Orthorhombic ThTlAuS3 from first principles

This crystal was derived from ThTlCuSe3 (Cmcm) by replacing Cu by Au, then replacing Se by S.

The geometry is from PBEsol (VASP, 450 eV cutoff) under symmetry constraints. Single-point runs followed with the hybrid HSE06 (VASP) and r2SCAN (VASP). Values from the machine-learned potential PET-OMat-S follow a separate relaxation.

Computing times, on virtual CPUs of a shared Intel Xeon server
Method | k-points | One run
PBEsol (VASP) | 6×6×2 | 4.1 min on 2 CPUs
r2SCAN (VASP) | 6×6×2 | 9.2 min on 2 CPUs
TM (VASP) | 6×6×2 | 7.8 min on 2 CPUs
PBE0 (VASP) | 3×3×1 | 4.5 min on 6 CPUs
HSE06 (VASP) | 3×3×1 | 4 min on 6 CPUs
PET-OMat-S | n/a | under 1 s on 1 CPU
One run is the wall time to compute the 12-atom cell from scratch, at fixed geometry with those k-points, plus any analysis of its bands, orbitals and charges, which differs between methods.

Spin-orbit coupling is left out of the properties listed below, though the crystal holds Th and Tl. The formation energy's elemental references include the S8 molecule. Optical values are for the mean permittivity over polarisations, from direct transitions, broadened by 0.1 eV or more, and lack excitons, local fields and phonons. They have a k-mesh of their own (8×8×4), which can leave them a few per cent off. For HSE06 they come from the transitions of PBEsol, all moved by the difference between the direct gaps, which can jump by a few tenths of an eV where that gap changes its k-point or its bands. The onset of absorption is not the band gap. In tests on known crystals, it was typically 23% too low in PBEsol and 8% too low in r2SCAN, but 9% too high with the hybrid HSE06. In tests on transparent crystals, the index at 589 nm was typically 11% too high in PBEsol and 6% too high in r2SCAN, and 3 or 4% off with the hybrid HSE06.

Property | PBEsol | HSE06 | PET-OMat-S | r2SCAN
Band gap (eV) | 1.55 | 2.30 | n/a | 1.92
Formation energy (eV/atom) | −1.102 | n/a | −1.132 | n/a
Volume per atom (Å³) | 24.56 | n/a | 27.50 | n/a
Onset of strong absorption (10 per μm), in eV | 2.26 | 3.10 | n/a | 2.62
Reflectance at 589 nm (%) | 34.9 | 26.7 | n/a | 28.7
Refractive index at 589 nm | 3.87 | 3.14 | n/a | 3.31

In PBEsol the gap is indirect; the valence edge is mainly S p and Au d. PBE0 typically makes a semiconductor's gap 0.5 eV too wide. The hybrid PBE0 in the program VASP disagrees on the band gap, giving 2.94 eV.

At 0 K, PET-OMat-S finds no imaginary vibration in a supercell of 48 atoms.

The crystal is orthorhombic, Cmcm (No. 63), with a = 4.114 Å, b = 13.643 Å, c = 10.501 Å. Its sites are Au 4c (0, 0.4505, 1/4); S 4c (0, 0.0687, 1/4), 8f (0, 0.3663, 0.0453); Tl 4c (0, 0.7454, 1/4); Th 4a (0, 0, 0). Th has 6 S at 2.79 Å.